Crystal record: BaSiF6 (R-3)

This crystal was derived from SrGeF6 (R-3; itself a constructed crystal) by replacing Ge by Si, then replacing Sr by Ba.

How was it computed?
We optimised the atoms and lattice with plane-wave r2SCAN in VASP, keeping the symmetry. For comparison we relaxed it with the hybrid HSE06 (VASP) and PBEsol (GPAW).

Computing times, on virtual CPUs of a shared Intel Xeon server
Method | k-points | One run
r2SCAN (VASP) | 6×6×6 | not given
PBEsol (GPAW) | 6×6×6 | 80 s on 2 CPUs
SCAN (GPAW) | 6×6×6 | 5.9 min on 2 CPUs
HSE06 (VASP) | 3×3×3 | not given
sX-LDA (VASP) | 3×3×3 | not given
RPA@r2SCAN (VASP) | n/a | not given
One run is the wall time to compute the 8-atom cell from scratch, at fixed geometry with those k-points, plus any analysis of its bands, orbitals and charges, which differs between methods. Semilocal runs correct the energies, forces and stresses of HSE06 (VASP) and sX-LDA (VASP) for a coarse k-mesh, and a single run's time leaves them out. The RPA's time for a cell covers about twenty starts of its program, on the primitive cell and several k-meshes, which count as one run.

A machine-learned potential finds that this structure, once disturbed, distorts and gains at least 10 meV per atom. Optical values are for the mean permittivity over polarisations, from direct transitions, broadened by 0.1 eV or more, and lack excitons, local fields and phonons. They have a k-mesh of their own (12×12×12), which can leave them a few per cent off. For HSE06 they come from its own bands, often on a coarser mesh. The onset of absorption is not the band gap. In tests on known crystals, it was typically 23% too low in PBEsol and 8% too low in r2SCAN, but 9% too high with the hybrid HSE06. In tests on transparent crystals, the index at 589 nm was typically 11% too high in PBEsol and 6% too high in r2SCAN, and 3 or 4% off with the hybrid HSE06. The HSE06 k-mesh is coarse, which can put its gap about 0.05 eV off.

Where are the atoms?
The crystal is trigonal, R-3 (No. 148, hexagonal axes), with a = 5.145 Å, c = 14.107 Å. Its sites are F 18f (0.0262, 0.5485, 0.0970); Si 3b (0, 0, 1/2); Ba 3a (0, 0, 0). Si has 6 F at 1.69 Å.

What does the calculation predict?
Property | r2SCAN | HSE06 | PBEsol
Band gap (eV) | 8.52 | 9.79 | 7.46
Formation energy (eV/atom) | −3.800 | −3.680 | −3.496
Volume per atom (Å³) | 13.48 | 14.97 | 13.98
Onset of strong absorption (10 per μm), in eV | 9.47 | 10.89 | 8.58
Reflectance at 589 nm (%) | 3.5 | 2.5 | 4.0
Refractive index at 589 nm | 1.46 | 1.38 | 1.50

In r2SCAN the gap is indirect; the valence edge is mainly F p.

What has been measured?
A sample of this composition has been made, with a cell that fits R-3m (Swanson et al., 1966).

What is known of its stability?
At 0 K, PBEsol finds no imaginary vibration at the zone centre, though the machine-learned potential PET-MAD-S 1.6 finds it unstable, with imaginary vibration in a supercell of 64 atoms (down to 67i cm⁻¹). Local-orbital LDA in the program SIESTA relaxes the crystal into a higher symmetry, or very nearly so. The RPA's numerical error is about 5 meV per atom in a crystal with a clear gap and 15 in one without, or at times three times that, so it doesn't resolve smaller differences. In RPA@r2SCAN (VASP), at the r2SCAN geometry, this crystal's formation energy from the elements is −3.739 eV/atom.